Relaxed structures: HgSnBi2

The outermost plane of Hg on both faces of a (11-20) film of HgSnBi2 was replaced by Mg, Zn or Cd. The film has 16 atoms in its cell. They relaxed, at the in-plane lattice that an earlier step gave it.

A (11-20) film of HgSnBi2, about 9 Å thick ({110} on the underlying cubic axes), relaxed in PBEsol:
16
Lattice="7.4702 -0.0001 0 -2.5851 7.1591 0 0 0 19.5916" pbc="T T F"
Bi 1.489 2.315 6.283
Hg -1.293 3.58 6.32
Bi 3.396 4.843 6.283
Sn 3.735 0 6.735
Hg 0 0 8.214
Bi 5.081 1.879 8.678
Bi -0.196 5.28 8.678
Sn 2.443 3.579 8.883
Sn 3.735 0 10.709
Bi 1.097 1.7 10.914
Bi 3.788 5.459 10.914
Hg -1.293 3.58 11.378
Sn 2.443 3.579 12.856
Hg 0 0 13.271
Bi 4.688 1.264 13.308
Bi 0.197 5.895 13.308

A (11-20) film of HgSnBi2, about 9 Å thick ({110} on the underlying cubic axes), relaxed in r2SCAN:
16
Lattice="7.4702 -0.0001 0 -2.5851 7.1591 0 0 0 19.5916" pbc="T T F"
Bi 1.495 2.351 6.089
Bi 3.39 4.808 6.089
Hg -1.293 3.58 6.404
Sn 3.735 0 6.516
Hg 0 0 8.407
Bi 5.023 1.706 8.588
Bi -0.138 5.453 8.588
Sn 2.443 3.579 8.698
Sn 3.735 0 10.894
Bi 1.155 1.873 11.004
Bi 3.73 5.286 11.004
Hg -1.293 3.58 11.184
Sn 2.443 3.579 13.076
Hg 0 0 13.187
Bi 4.682 1.228 13.503
Bi 0.203 5.931 13.503

A (11-20) film of HgSnBi2, about 9 Å thick ({110} on the underlying cubic axes), with Mg for the outermost Hg, relaxed in PBEsol:
16
Lattice="7.4702 -0.0001 0 -2.5851 7.1591 0 0 0 20.0268" pbc="T T F"
Bi 1.495 2.281 6.524
Bi 3.39 4.878 6.524
Mg -1.293 3.58 6.649
Sn 3.735 0 6.942
Hg 0 0 8.446
Bi 5.08 1.904 8.867
Bi -0.195 5.255 8.867
Sn 2.443 3.579 9.081
Sn 3.735 0 10.945
Bi 1.097 1.676 11.16
Bi 3.788 5.483 11.16
Hg -1.293 3.58 11.581
Sn 2.443 3.579 13.085
Mg 0 0 13.377
Bi 4.683 1.299 13.503
Bi 0.202 5.86 13.503

A (11-20) film of HgSnBi2, about 9 Å thick ({110} on the underlying cubic axes), with Mg for the outermost Hg, relaxed in r2SCAN:
16
Lattice="7.4702 -0.0001 0 -2.5851 7.1591 0 0 0 20.0268" pbc="T T F"
Bi 1.502 2.359 6.273
Bi 3.383 4.8 6.273
Sn 3.735 0 6.678
Mg -1.293 3.58 6.761
Bi 5.043 1.708 8.713
Bi -0.158 5.451 8.713
Hg 0 0 8.766
Sn 2.443 3.579 8.885
Sn 3.735 0 11.142
Bi 1.134 1.871 11.314
Hg -1.293 3.58 11.261
Bi 3.751 5.288 11.314
Mg 0 0 13.266
Sn 2.443 3.579 13.349
Bi 4.676 1.22 13.753
Bi 0.209 5.939 13.753

A (11-20) film of HgSnBi2, about 9 Å thick ({110} on the underlying cubic axes), with Zn for the outermost Hg, relaxed in PBEsol:
16
Lattice="7.4702 -0.0001 0 -2.5851 7.1591 0 0 0 20.0268" pbc="T T F"
Bi 1.399 2.361 6.582
Bi 3.486 4.798 6.582
Sn 3.735 0 6.664
Zn -1.293 3.58 6.906
Hg 0 0 8.714
Bi 5.056 1.757 8.685
Bi -0.171 5.402 8.685
Sn 2.443 3.579 9.107
Sn 3.735 0 10.92
Bi 1.122 1.823 11.342
Hg -1.293 3.58 11.313
Bi 3.763 5.336 11.342
Zn 0 0 13.121
Bi 4.778 1.219 13.445
Sn 2.443 3.579 13.363
Bi 0.107 5.94 13.445

A (11-20) film of HgSnBi2, about 9 Å thick ({110} on the underlying cubic axes), with Zn for the outermost Hg, relaxed in r2SCAN:
16
Lattice="7.4702 -0.0001 0 -2.5851 7.1591 0 0 0 20.0268" pbc="T T F"
Bi 1.406 2.406 6.373
Bi 3.479 4.753 6.373
Sn 3.735 0 6.558
Zn -1.293 3.58 6.999
Bi 5.033 1.663 8.636
Bi -0.148 5.496 8.636
Hg 0 0 8.766
Sn 2.443 3.579 8.931
Sn 3.735 0 11.096
Hg -1.293 3.58 11.261
Bi 1.145 1.916 11.391
Bi 3.741 5.243 11.391
Zn 0 0 13.028
Sn 2.443 3.579 13.469
Bi 4.771 1.173 13.654
Bi 0.114 5.986 13.654

A (11-20) film of HgSnBi2, about 9 Å thick ({110} on the underlying cubic axes), with Cd for the outermost Hg, relaxed in PBEsol:
16
Lattice="7.4702 -0.0001 0 -2.5851 7.1591 0 0 0 20.0268" pbc="T T F"
Bi 1.48 2.314 6.481
Bi 3.406 4.845 6.481
Cd -1.293 3.58 6.646
Sn 3.735 0 6.909
Hg 0 0 8.473
Bi 5.062 1.863 8.868
Bi -0.177 5.296 8.868
Sn 2.443 3.579 9.052
Sn 3.735 0 10.974
Bi 1.116 1.716 11.159
Bi 3.769 5.443 11.159
Hg -1.293 3.58 11.554
Sn 2.443 3.579 13.118
Cd 0 0 13.38
Bi 4.698 1.266 13.546
Bi 0.187 5.893 13.546

A (11-20) film of HgSnBi2, about 9 Å thick ({110} on the underlying cubic axes), with Cd for the outermost Hg, relaxed in r2SCAN:
16
Lattice="7.4702 -0.0001 0 -2.5851 7.1591 0 0 0 20.0268" pbc="T T F"
Bi 1.488 2.363 6.283
Bi 3.397 4.796 6.283
Sn 3.735 0 6.684
Cd -1.293 3.58 6.723
Hg 0 0 8.735
Bi 5.029 1.691 8.751
Bi -0.144 5.468 8.751
Sn 2.443 3.579 8.89
Sn 3.735 0 11.137
Bi 1.149 1.889 11.276
Hg -1.293 3.58 11.291
Bi 3.736 5.27 11.276
Cd 0 0 13.303
Sn 2.443 3.579 13.343
Bi 4.69 1.217 13.744
Bi 0.195 5.942 13.744
